Relaxed structures: SnSSe

The amount of Ta in SnSSe was varied, by putting it in place of one Sn atom in cells of 24 and 12 atoms. In each cell the atoms and the lattice relaxed.

SnSSe (P-3m1), relaxed in PBE+D3(BJ) (GPAW):
{"group": "P-3m1", "cell": {"a": 3.749, "c": 11.786}, "sites": [["S", "2d", "1/3", "2/3", 0.6158], ["Se", "2d", "1/3", "2/3", 0.1239], ["Sn", "2c", 0, 0, 0.2608]]}

Ta substituting for Sn in SnSSe (P-3m1), 12.5% Ta, spin-polarized, relaxed in PBE+D3(BJ) (GPAW):
{"group": "P3m1", "cell": {"a": 7.504, "c": 11.756}, "sites": [["S", "1b", "1/3", "2/3", 0.3845], ["S", "1c", "2/3", "1/3", 0.617], ["S", "3d", 0.1617, 0.3234, 0.6192], ["S", "3d", 0.3336, 0.1668, 0.3841], ["Se", "1b", "1/3", "2/3", 0.8789], ["Se", "1c", "2/3", "1/3", 0.1229], ["Se", "3d", 0.167, 0.334, 0.1236], ["Se", "3d", 0.3053, 0.1526, 0.8724], ["Sn", "1a", 0, 0, 0.2604], ["Sn", "3d", 0.5001, 0.0003, 0.2605], ["Sn", "3d", 0.5042, 0.0084, 0.7477], ["Ta", "1a", 0, 0, 0.7138]]}

Ta substituting for Sn in SnSSe (P-3m1), 25% Ta, spin-polarized, relaxed in PBE+D3(BJ) (GPAW):
12
Lattice="1.8312 -3.1718 0 1.8312 3.1718 0 0 0 23.7108" pbc="T T T"
Se 1.831 1.057 1.537
Sn 0 0 3.18
S 1.831 -1.057 4.663
S 1.831 1.057 7.379
Ta 0 0 8.745
Se 1.831 -1.057 10.339
Se 1.831 1.057 13.204
Sn 0 0 14.848
S 1.831 -1.057 16.331
S 1.831 1.057 19.142
Sn 0 0 20.626
Se 1.831 -1.057 22.27
